Relaxed structures: InAlPAs

In InAlPAs, every In atom was replaced by Sb or La. Each began in the structure of InAlPAs, and the atoms and the lattice relaxed within its symmetry.

LaAlPAs (P3m1), held on the lattice of InAlPAs, relaxed in PBEsol (VASP):
{"group": "P3m1", "cell": {"a": 4.065, "c": 6.725}, "sites": [["Al", "1a", 0, 0, 0.4716], ["As", "1a", 0, 0, 0.8205], ["La", "1b", "1/3", "2/3", 0.0234], ["P", "1b", "1/3", "2/3", 0.4345]]}
